Relaxed structures: Pb8Se3Te5

One point defect at a time was put into Pb8Se3Te5: Te vacancy (site 1 of 3); Te vacancy (site 2 of 3); Te vacancy (site 3 of 3). The perfect cell has 32 atoms. Its lattice was held, and the atoms relaxed.

Pb8Se3Te5 (Pmm2), relaxed in HSE06:
{"group": "Pmm2", "cell": {"a": 4.518, "b": 9.036, "c": 12.944}, "sites": [["Pb", "1a", 0, 0, 0.0144], ["Pb", "1a", 0, 0, 0.5182], ["Pb", "1b", 0, 0.5, 0.0023], ["Pb", "1b", 0, 0.5, 0.5159], ["Pb", "2h", 0.5, 0.2387, 0.2505], ["Pb", "2h", 0.5, 0.2496, 0.7501], ["Se", "1a", 0, 0, 0.2399], ["Se", "1a", 0, 0, 0.7425], ["Se", "1b", 0, 0.5, 0.7441], ["Te", "1b", 0, 0.5, 0.2447], ["Te", "2h", 0.5, 0.2496, 0.9936], ["Te", "2h", 0.5, 0.2498, 0.4949]]}

Pb8Se3Te5 (Pmm2), relaxed in PBEsol:
{"group": "Pmm2", "cell": {"a": 4.464, "b": 8.928, "c": 12.732}, "sites": [["Pb", "1c", 0.5, 0, 0.0104], ["Pb", "1c", 0.5, 0, 0.5139], ["Pb", "1d", 0.5, 0.5, 0.512], ["Pb", "1d", 0.5, 0.5, 0.9977], ["Pb", "2g", 0, 0.2379, 0.2491], ["Pb", "2g", 0, 0.2493, 0.7491], ["Se", "1c", 0.5, 0, 0.2445], ["Se", "1c", 0.5, 0, 0.7463], ["Se", "1d", 0.5, 0.5, 0.7476], ["Te", "1d", 0.5, 0.5, 0.2477], ["Te", "2g", 0, 0.2496, 0.9955], ["Te", "2g", 0, 0.2498, 0.4962]]}

A neutral Te vacancy (site 1 of 3) in Pb8Se3Te5 (Pmm2), 32-atom cell, relaxed in HSE06:
31
Lattice="9.0358 0 0 4.5179 -9.0362 0 -4.5179 0 -12.9441" pbc="T T T"
Pb 2.287 -4.505 -12.866
Pb 6.749 -4.505 -12.866
Te 0 -2.262 -12.92
Pb 2.228 -9.024 -12.752
Pb 6.808 -9.024 -12.752
Pb 4.518 -2.068 -9.789
Pb 0 -2.025 -9.816
Se -2.244 -0.018 -9.841
Se 2.244 -0.018 -9.841
Pb 4.518 -6.774 -9.731
Pb 9.036 -6.77 -9.661
Te 2.254 -4.519 -9.719
Te 6.782 -4.519 -9.719
Te 9.036 -6.913 -6.49
Te 4.518 -6.734 -6.498
Te 4.518 -2.297 -6.474
Pb 2.208 -4.581 -6.242
Pb 6.828 -4.581 -6.242
Pb 2.069 -0.212 -6.221
Pb 6.967 -0.212 -6.221
Pb 0 -2.052 -3.575
Se 2.229 -0.127 -3.374
Se 6.807 -0.127 -3.374
Pb 9.036 -6.577 -3.268
Se 2.263 -4.641 -3.299
Se 6.773 -4.641 -3.299
Pb 4.518 -2.081 -3.317
Pb 4.518 -6.609 -3.217
Te 9.036 -2.266 -0.053
Te 4.518 -6.773 -0.03
Te 9.036 -6.795 -0.049

A neutral Te vacancy (site 1 of 3) in Pb8Se3Te5 (Pmm2), 32-atom cell, relaxed in PBEsol:
31
Lattice="8.9282 0 0 4.4641 -8.9282 0 -4.4641 0 -12.732" pbc="T T T"
Te 0 -2.221 -12.66
Pb 2.226 -8.925 -12.601
Pb 6.703 -8.925 -12.601
Se 2.244 -8.923 -9.601
Se 6.685 -8.923 -9.601
Pb 4.464 -2.123 -9.593
Pb 4.464 -6.801 -9.547
Pb 8.928 -6.797 -9.549
Te 2.222 -4.444 -9.547
Te 6.706 -4.444 -9.547
Pb 0 -2.117 -9.439
Te 8.928 -6.842 -6.389
Te 4.464 -6.568 -6.383
Te 4.464 -2.24 -6.385
Pb 2.1 -4.39 -6.222
Pb 6.829 -4.39 -6.222
Pb -2.1 -0.089 -6.218
Pb 2.1 -0.089 -6.218
Pb 0 -2.207 -3.381
Se 2.211 -0.038 -3.268
Se 6.717 -0.038 -3.268
Pb 4.464 -6.706 -3.199
Pb 8.928 -6.672 -3.201
Se 2.22 -4.483 -3.216
Se 6.709 -4.483 -3.216
Pb 4.464 -2.216 -3.18
Te 8.928 -2.222 -0.141
Te 4.464 -6.689 -0.035
Te 8.928 -6.698 -0.037
Pb 2.224 -4.455 -0.044
Pb 6.704 -4.455 -0.044

A neutral Te vacancy (site 1 of 3) in Pb8Se3Te5 (Pmm2), 32-atom cell, relaxed in r2SCAN:
31
Lattice="9.0535 0 0 4.5268 -9.053 0 -4.5268 0 -12.9689" pbc="T T T"
Pb 2.29 -4.513 -12.904
Pb 6.764 -4.513 -12.904
Te 0 -2.265 -12.94
Pb 2.233 -9.042 -12.783
Pb 6.821 -9.042 -12.783
Se -2.25 -0.016 -9.852
Se 2.25 -0.016 -9.852
Pb 4.527 -2.072 -9.801
Pb 0 -2.03 -9.813
Pb 4.527 -6.792 -9.742
Pb 9.054 -6.79 -9.674
Te 2.258 -4.525 -9.737
Te 6.796 -4.525 -9.737
Te 9.054 -6.94 -6.503
Te 4.527 -6.738 -6.511
Te 4.527 -2.303 -6.49
Pb 2.201 -4.582 -6.261
Pb 6.852 -4.582 -6.261
Pb -2.071 -0.214 -6.244
Pb 2.071 -0.214 -6.244
Pb 0 -2.056 -3.577
Se 2.233 -0.127 -3.378
Se 6.82 -0.127 -3.378
Pb 9.054 -6.594 -3.268
Se 2.268 -4.648 -3.302
Se 6.786 -4.648 -3.302
Pb 4.527 -2.081 -3.31
Pb 4.527 -6.618 -3.22
Te 9.054 -6.81 -0.054
Te 9.054 -2.27 -0.069
Te 4.527 -6.789 -0.034

A neutral Te vacancy (site 2 of 3) in Pb8Se3Te5 (Pmm2), 32-atom cell, relaxed in HSE06:
31
Lattice="9.0358 0 0 4.5179 -9.0362 0 -4.5179 0 -12.9441" pbc="T T T"
Pb -2.193 -4.502 -12.889
Pb 2.193 -4.502 -12.889
Te 4.518 -2.195 -12.924
Pb -2.086 -0.129 -12.694
Pb 2.086 -0.129 -12.694
Pb 0 -2.076 -10.104
Se 2.294 -8.981 -9.842
Se 6.742 -8.981 -9.842
Pb 9.036 -6.91 -9.755
Te 2.227 -4.455 -9.776
Te 6.809 -4.455 -9.776
Pb 4.518 -2.23 -9.77
Pb 4.518 -6.864 -9.707
Te 4.518 -6.721 -6.514
Te 9.036 -6.742 -6.531
Te 0 -2.21 -6.493
Te 4.518 -2.217 -6.385
Pb 2.228 -4.499 -6.277
Pb 6.807 -4.499 -6.277
Pb 6.746 -9.018 -6.211
Pb 11.325 -9.018 -6.211
Se 6.777 -8.933 -3.308
Se 11.294 -8.933 -3.308
Pb 9.036 -6.981 -3.268
Se 2.269 -4.415 -3.303
Se 6.767 -4.415 -3.303
Pb 4.518 -2.481 -3.298
Pb 9.036 -2.438 -3.307
Pb 4.518 -6.973 -3.216
Te 9.036 -6.654 -0.067
Te 4.518 -6.836 -0.04

A neutral Te vacancy (site 2 of 3) in Pb8Se3Te5 (Pmm2), 32-atom cell, relaxed in PBEsol:
31
Lattice="8.9282 0 0 4.4641 -8.9282 0 -4.4641 0 -12.732" pbc="T T T"
Pb -2.104 -0.071 -12.596
Pb 2.104 -0.071 -12.596
Pb 0 -2.118 -9.808
Se 2.25 -8.914 -9.648
Se 6.678 -8.914 -9.648
Pb 4.464 -6.807 -9.567
Pb 8.928 -6.821 -9.564
Te 2.218 -4.434 -9.586
Te 6.71 -4.434 -9.586
Pb 4.464 -2.141 -9.544
Te 0 -2.197 -6.508
Te 4.464 -6.663 -6.403
Te 8.928 -6.677 -6.402
Te 4.464 -2.206 -6.281
Pb 6.682 -8.918 -6.168
Pb 11.175 -8.918 -6.168
Pb 2.217 -4.447 -6.219
Pb 6.711 -4.447 -6.219
Se 6.699 -8.884 -3.208
Se 11.158 -8.884 -3.208
Pb 4.464 -6.818 -3.184
Pb 8.928 -6.846 -3.185
Se 2.244 -4.399 -3.191
Se 6.684 -4.399 -3.191
Pb 8.928 -2.335 -3.232
Pb 4.464 -2.38 -3.094
Te 4.464 -6.818 -0.031
Te 8.928 -6.55 -0.044
Pb 2.363 -4.377 -0.036
Pb 6.565 -4.377 -0.036
Te 8.928 -2.213 -0.031

A neutral Te vacancy (site 2 of 3) in Pb8Se3Te5 (Pmm2), 32-atom cell, relaxed in r2SCAN:
31
Lattice="9.0535 0 0 4.5268 -9.053 0 -4.5268 0 -12.9689" pbc="T T T"
Te 4.527 -2.195 -12.956
Pb -2.188 -4.503 -12.926
Pb 2.188 -4.503 -12.926
Pb -2.089 -0.131 -12.726
Pb 2.089 -0.131 -12.726
Pb 0 -2.086 -10.131
Se 2.298 -8.992 -9.855
Se 6.755 -8.992 -9.855
Pb 9.054 -6.931 -9.767
Te 2.23 -4.456 -9.795
Te 6.824 -4.456 -9.795
Pb 4.527 -2.233 -9.776
Pb 4.527 -6.882 -9.723
Te 9.054 -6.755 -6.546
Te 4.527 -6.733 -6.53
Te 0 -2.212 -6.515
Te 4.527 -2.219 -6.388
Pb 2.232 -4.507 -6.293
Pb 6.821 -4.507 -6.293
Pb 6.76 -9.036 -6.228
Pb 11.347 -9.036 -6.228
Se 6.79 -8.953 -3.308
Se 11.317 -8.953 -3.308
Pb 9.054 -7.001 -3.267
Se 2.272 -4.426 -3.307
Se 6.782 -4.426 -3.307
Pb 4.527 -2.493 -3.28
Pb 9.054 -2.443 -3.31
Pb 4.527 -6.99 -3.218
Te 9.054 -6.653 -0.073
Te 4.527 -6.86 -0.044

A neutral Te vacancy (site 3 of 3) in Pb8Se3Te5 (Pmm2), 32-atom cell, relaxed in HSE06:
{"group": "Fmm2", "cell": {"a": 9.036, "b": 18.072, "c": 25.888}, "sites": [["Pb", "4a", 0, 0, 0.2505], ["Pb", "4a", 0, 0, 0.4908], ["Pb", "4a", 0, 0, 0.7235], ["Pb", "4a", 0, 0, 0.9931], ["Pb", "8c", 0, 0.2469, 0.2452], ["Pb", "8c", 0, 0.2498, 0.9914], ["Pb", "16e", 0.2424, 0.1242, 0.8763], ["Pb", "16e", 0.2484, 0.1307, 0.1275], ["Se", "4a", 0, 0, 0.3797], ["Se", "4a", 0, 0, 0.8804], ["Se", "8c", 0, 0.2468, 0.1305], ["Se", "8c", 0, 0.2487, 0.8788], ["Te", "4a", 0, 0, 0.1293], ["Te", "16e", 0.2428, 0.1232, 0.7523], ["Te", "16e", 0.2496, 0.1252, 0.5031]]}

A neutral Te vacancy (site 3 of 3) in Pb8Se3Te5 (Pmm2), 32-atom cell, relaxed in PBEsol:
{"group": "Fmm2", "cell": {"a": 8.928, "b": 17.856, "c": 25.464}, "sites": [["Pb", "4a", 0, 0, 0.252], ["Pb", "4a", 0, 0, 0.4929], ["Pb", "4a", 0, 0, 0.7217], ["Pb", "4a", 0, 0, 0.9928], ["Pb", "8c", 0, 0.2467, 0.2477], ["Pb", "8c", 0, 0.2498, 0.4936], ["Pb", "16e", 0.2437, 0.1244, 0.8766], ["Pb", "16e", 0.2492, 0.1309, 0.1274], ["Se", "4a", 0, 0, 0.3789], ["Se", "4a", 0, 0, 0.8776], ["Se", "8c", 0, 0.2466, 0.1286], ["Se", "8c", 0, 0.2498, 0.3773], ["Te", "4a", 0, 0, 0.1278], ["Te", "16e", 0.242, 0.1229, 0.7525], ["Te", "16e", 0.2498, 0.1251, 0.5031]]}

A neutral Te vacancy (site 3 of 3) in Pb8Se3Te5 (Pmm2), 32-atom cell, relaxed in r2SCAN:
{"group": "Fmm2", "cell": {"a": 9.054, "b": 18.106, "c": 25.938}, "sites": [["Pb", "4a", 0, 0, 0.2508], ["Pb", "4a", 0, 0, 0.4915], ["Pb", "4a", 0, 0, 0.7233], ["Pb", "4a", 0, 0, 0.9928], ["Pb", "8c", 0, 0.2468, 0.2455], ["Pb", "8c", 0, 0.25, 0.9915], ["Pb", "16e", 0.2429, 0.1243, 0.8761], ["Pb", "16e", 0.2488, 0.1307, 0.1272], ["Se", "4a", 0, 0, 0.38], ["Se", "4a", 0, 0, 0.8798], ["Se", "8c", 0, 0.2458, 0.1303], ["Se", "8c", 0, 0.249, 0.8786], ["Te", "4a", 0, 0, 0.1294], ["Te", "16e", 0.2427, 0.1232, 0.7527], ["Te", "16e", 0.2497, 0.1253, 0.5033]]}
